Relaxed structures: LiFe2IO6

In LiFe2IO6, every Li atom was replaced by Na, K, Cu or Ag. Each began in the structure of LiFe2IO6, and the atoms and the lattice relaxed within its symmetry.

LiFe2IO6 (R3), spin-polarized, relaxed in HISS:
{"group": "R3", "cell": {"a": 5.351, "c": 13.785}, "sites": [["Fe", "3a", 0, 0, 0.2065], ["Fe", "3a", 0, 0, 0.7385], ["I", "3a", 0, 0, 0.527], ["Li", "3a", 0, 0, 0.0113], ["O", "9b", 0.0634, 0.3465, 0.7925], ["O", "9b", 0.0815, 0.7076, 0.2789]]}

NaFe2IO6 (R3), spin-polarized, relaxed in PBEsol:
{"group": "R3", "cell": {"a": 5.408, "c": 13.986}, "sites": [["Fe", "3a", 0, 0, 0.2594], ["Fe", "3a", 0, 0, 0.7975], ["I", "3a", 0, 0, 0.4705], ["Na", "3a", 0, 0, 0.0087], ["O", "9b", 0.0056, 0.3939, 0.5377], ["O", "9b", 0.028, 0.5955, 0.051]]}

NaFe2IO6 (R3), spin-polarized, relaxed in r2SCAN:
{"group": "R3", "cell": {"a": 5.448, "c": 14.052}, "sites": [["Fe", "3a", 0, 0, 0.2594], ["Fe", "3a", 0, 0, 0.7974], ["I", "3a", 0, 0, 0.47], ["Na", "3a", 0, 0, 0.0074], ["O", "9b", 0.0053, 0.3962, 0.5373], ["O", "9b", 0.0329, 0.6007, 0.052]]}

NaFe2IO6 (R3), spin-polarized, relaxed in r2SCAN+rVV10:
{"group": "R3", "cell": {"a": 5.427, "c": 13.89}, "sites": [["Fe", "3a", 0, 0, 0.2608], ["Fe", "3a", 0, 0, 0.7951], ["I", "3a", 0, 0, 0.4722], ["Na", "3a", 0, 0, 0.0076], ["O", "9b", 0.0059, 0.3949, 0.5373], ["O", "9b", 0.0334, 0.6021, 0.0515]]}

NaFe2IO6 (R3), spin-polarized, relaxed in HISS:
{"group": "R3", "cell": {"a": 5.439, "c": 14.04}, "sites": [["Fe", "3a", 0, 0, 0.2018], ["Fe", "3a", 0, 0, 0.7421], ["I", "3a", 0, 0, 0.5309], ["Na", "3a", 0, 0, 0.9924], ["O", "9b", 0.0626, 0.3373, 0.7972], ["O", "9b", 0.1016, 0.7308, 0.2796]]}

KFe2IO6 (R3), spin-polarized, relaxed in PBEsol:
{"group": "R3", "cell": {"a": 5.506, "c": 14.496}, "sites": [["Fe", "3a", 0, 0, 0.2551], ["Fe", "3a", 0, 0, 0.8045], ["I", "3a", 0, 0, 0.464], ["K", "3a", 0, 0, 0.0203], ["O", "9b", 0.0222, 0.552, 0.0509], ["O", "9b", 0.0683, 0.3339, 0.8685]]}

KFe2IO6 (R3), spin-polarized, relaxed in r2SCAN:
{"group": "R3", "cell": {"a": 5.564, "c": 14.618}, "sites": [["Fe", "3a", 0, 0, 0.1951], ["Fe", "3a", 0, 0, 0.7457], ["I", "3a", 0, 0, 0.5374], ["K", "3a", 0, 0, 0.9796], ["O", "9b", 0.001, 0.4069, 0.4654], ["O", "9b", 0.1376, 0.7775, 0.2813]]}

KFe2IO6 (R3), spin-polarized, relaxed in r2SCAN+rVV10:
{"group": "R3", "cell": {"a": 5.532, "c": 14.375}, "sites": [["Fe", "3a", 0, 0, 0.2569], ["Fe", "3a", 0, 0, 0.8024], ["I", "3a", 0, 0, 0.4653], ["K", "3a", 0, 0, 0.0213], ["O", "9b", 0.0274, 0.5569, 0.051], ["O", "9b", 0.07, 0.3346, 0.8678]]}

KFe2IO6 (R3), spin-polarized, relaxed in HISS:
{"group": "R3", "cell": {"a": 5.553, "c": 14.704}, "sites": [["Fe", "3a", 0, 0, 0.2512], ["Fe", "3a", 0, 0, 0.805], ["I", "3a", 0, 0, 0.462], ["K", "3a", 0, 0, 0.0178], ["O", "9b", 0.0306, 0.5623, 0.0549], ["O", "9b", 0.0728, 0.3344, 0.8672]]}

CuFe2IO6 (R3), spin-polarized, unstable to distortion according to a learned potential, relaxed in HSE06 (doubtful: two programs disagree under PBEsol):
{"group": "R3", "cell": {"a": 5.401, "c": 13.92}, "sites": [["Cu", "3a", 0, 0, 0.0227], ["Fe", "3a", 0, 0, 0.2584], ["Fe", "3a", 0, 0, 0.7968], ["I", "3a", 0, 0, 0.4701], ["O", "9b", 0.0047, 0.3881, 0.5344], ["O", "9b", 0.0393, 0.7455, 0.3837]]}

CuFe2IO6 (R3), spin-polarized, unstable to distortion according to a learned potential, relaxed in PBEsol (doubtful: two programs disagree under PBEsol):
{"group": "R3", "cell": {"a": 5.309, "c": 13.608}, "sites": [["Cu", "3a", 0, 0, 0.0009], ["Fe", "3a", 0, 0, 0.2136], ["Fe", "3a", 0, 0, 0.738], ["I", "3a", 0, 0, 0.522], ["O", "9b", 0.0586, 0.352, 0.791], ["O", "9b", 0.06, 0.6939, 0.2834]]}

CuFe2IO6 (R3), spin-polarized, unstable to distortion according to a learned potential, relaxed in r2SCAN (doubtful: two programs disagree under PBEsol):
{"group": "R3", "cell": {"a": 5.368, "c": 13.754}, "sites": [["Cu", "3a", 0, 0, 0.9984], ["Fe", "3a", 0, 0, 0.2614], ["Fe", "3a", 0, 0, 0.79], ["I", "3a", 0, 0, 0.4755], ["O", "9b", 0.0148, 0.3935, 0.5409], ["O", "9b", 0.0317, 0.7357, 0.3848]]}

CuFe2IO6 (R3), spin-polarized, unstable to distortion according to a learned potential, relaxed in r2SCAN+rVV10:
{"group": "R3", "cell": {"a": 5.348, "c": 13.587}, "sites": [["Cu", "3a", 0, 0, 0.9966], ["Fe", "3a", 0, 0, 0.2128], ["Fe", "3a", 0, 0, 0.7379], ["I", "3a", 0, 0, 0.5221], ["O", "9b", 0.059, 0.3485, 0.7932], ["O", "9b", 0.0674, 0.6962, 0.2829]]}

CuFe2IO6 (R3), spin-polarized, unstable to distortion according to a learned potential, relaxed in HISS:
{"group": "R3", "cell": {"a": 5.391, "c": 13.823}, "sites": [["Cu", "3a", 0, 0, 0.0192], ["Fe", "3a", 0, 0, 0.2584], ["Fe", "3a", 0, 0, 0.7967], ["I", "3a", 0, 0, 0.4705], ["O", "9b", 0.0045, 0.3901, 0.5343], ["O", "9b", 0.0404, 0.7491, 0.3848]]}

AgFe2IO6 (R3), spin-polarized, relaxed in PBEsol:
{"group": "R3", "cell": {"a": 5.447, "c": 13.987}, "sites": [["Ag", "3a", 0, 0, 0.0149], ["Fe", "3a", 0, 0, 0.2567], ["Fe", "3a", 0, 0, 0.8002], ["I", "3a", 0, 0, 0.4699], ["O", "9b", 0.0033, 0.391, 0.5363], ["O", "9b", 0.0278, 0.5961, 0.0505]]}

AgFe2IO6 (R3), spin-polarized, relaxed in r2SCAN:
{"group": "R3", "cell": {"a": 5.495, "c": 14.11}, "sites": [["Ag", "3a", 0, 0, 0.9851], ["Fe", "3a", 0, 0, 0.1995], ["Fe", "3a", 0, 0, 0.7429], ["I", "3a", 0, 0, 0.5312], ["O", "9b", 0.0609, 0.335, 0.798], ["O", "9b", 0.1046, 0.7392, 0.2817]]}

AgFe2IO6 (R3), spin-polarized, relaxed in r2SCAN+rVV10:
{"group": "R3", "cell": {"a": 5.474, "c": 13.914}, "sites": [["Ag", "3a", 0, 0, 0.9842], ["Fe", "3a", 0, 0, 0.2022], ["Fe", "3a", 0, 0, 0.7412], ["I", "3a", 0, 0, 0.5286], ["O", "9b", 0.0592, 0.3353, 0.7981], ["O", "9b", 0.1043, 0.7383, 0.2825]]}

AgFe2IO6 (R3), spin-polarized, relaxed in HISS:
{"group": "R3", "cell": {"a": 5.485, "c": 14.18}, "sites": [["Ag", "3a", 0, 0, 0.986], ["Fe", "3a", 0, 0, 0.1988], ["Fe", "3a", 0, 0, 0.7447], ["I", "3a", 0, 0, 0.5326], ["O", "9b", 0.0612, 0.3339, 0.799], ["O", "9b", 0.1081, 0.7386, 0.2795]]}
